Relaxed structures: Sr2PdAu3Ge4

The Au and Pd atoms of Sr2PdAu3Ge4 were arranged in different patterns on the sites that they share. All patterns used one cell of 20 atoms with 8 of these sites, and the atoms and the lattice relaxed.

Sr2PdAu3Ge4 (Ibam), Ibam order with 50% unlike pairs, relaxed in PBEsol (VASP):
{"group": "Ibam", "cell": {"a": 6.306, "b": 12.722, "c": 10.251}, "sites": [["Au", "4a", 0, 0, 0.25], ["Au", "8g", 0, 0.2519, 0.25], ["Ge", "16k", 0.244, 0.3786, 0.1232], ["Pd", "4b", 0, 0.5, 0.25], ["Sr", "8j", 0.2473, 0.1265, 0]]}

Sr2PdAu3Ge4 (I212121), relaxed in PBEsol (VASP):
{"group": "I2_12_12_1", "cell": {"a": 6.317, "b": 10.254, "c": 12.695}, "sites": [["Au", "4c", 0, 0.25, 0.1275], ["Au", "4c", 0, 0.25, 0.3792], ["Au", "4c", 0, 0.25, 0.8706], ["Ge", "4b", 0.25, 0.3757, 0.5], ["Ge", "4b", 0.25, 0.378, 0], ["Ge", "8d", 0.2443, 0.123, 0.7442], ["Pd", "4c", 0, 0.25, 0.6232], ["Sr", "4a", 0.2474, 0.5, 0.25], ["Sr", "4b", 0.25, 0.0028, 0]]}

Sr2PdAu3Ge4 (Ibam), Ibam order with 25% unlike pairs, relaxed in r2SCAN (VASP):
{"group": "Ibam", "cell": {"a": 10.283, "b": 12.773, "c": 6.404}, "sites": [["Au", "4b", 0, 0.5, 0.25], ["Au", "8g", 0, 0.2431, 0.25], ["Ge", "8j", 0.125, 0.1163, 0.5], ["Ge", "8j", 0.1286, 0.3731, 0], ["Pd", "4a", 0, 0, 0.25], ["Sr", "8j", 0.2472, 0.3736, 0.5]]}

Sr2PdAu3Ge4 (Ibam), Ibam order with 25% unlike pairs, relaxed in PBEsol (VASP):
{"group": "Ibam", "cell": {"a": 10.228, "b": 12.662, "c": 6.35}, "sites": [["Au", "4b", 0, 0.5, 0.25], ["Au", "8g", 0, 0.2432, 0.25], ["Ge", "8j", 0.1252, 0.1161, 0.5], ["Ge", "8j", 0.1281, 0.3726, 0], ["Pd", "4a", 0, 0, 0.25], ["Sr", "8j", 0.2474, 0.3738, 0.5]]}
